Computed properties of FeVAs2 (P-3m1)

FeVAs2 was built from MnVAs2 (P-3m1; itself made from CrAs by substitution) by replacing Mn by Fe.

How was it computed?
Structure relaxed by PBEsol in the program GPAW. Relaxed separately: the machine-learned potential PET-OMat-S.

Computing times, on virtual CPUs of a shared server
Method | k-points | One run
PBEsol (GPAW) | 12×12×6 | 60 s on 6 CPUs
PET-OMat-S | n/a | under 1 s on 1 CPU
One run is the wall time to compute the 4-atom cell from scratch, at fixed geometry with those k-points, plus any analysis of its bands, orbitals and charges, which differs between methods.

A machine-learned potential finds that this structure, once disturbed, distorts and gains at least 45 meV per atom. The density of states is a broadened average over interpolated bands, and can be 20% or more from the value at the Fermi level itself. The Fermi velocity is from interpolated bands, which at times puts it 10 to 20% too low. The spins were started parallel, and another order may lie lower.

Where are the atoms?
The crystal is trigonal, P-3m1 (No. 164), with a = 3.328 Å, c = 5.968 Å. Its sites are V 1b (0, 0, 1/2); Fe 1a (0, 0, 0); As 2d (1/3, 2/3, 0.236).

What does the calculation predict?
Property | PBEsol | PET-OMat-S
Formation energy (eV/atom) | −0.329 | −0.253
Spin moment per atom (μB) | 0.30 | n/a
Volume per atom (Å³) | 14.32 | 14.93
Bulk modulus (GPa) | n/a | 127
Density of states at E_F (states/eV per atom) | 0.93 | n/a
Mean Fermi velocity (10⁵ m/s) | 2.2 | n/a

It has no band gap in PBEsol, and the states at the Fermi level are mainly Fe d and V d.

What is known of its stability?
At 0 K, PET-OMat-S finds it unstable, with imaginary vibration in a supercell of 16 atoms (down to 80i cm⁻¹).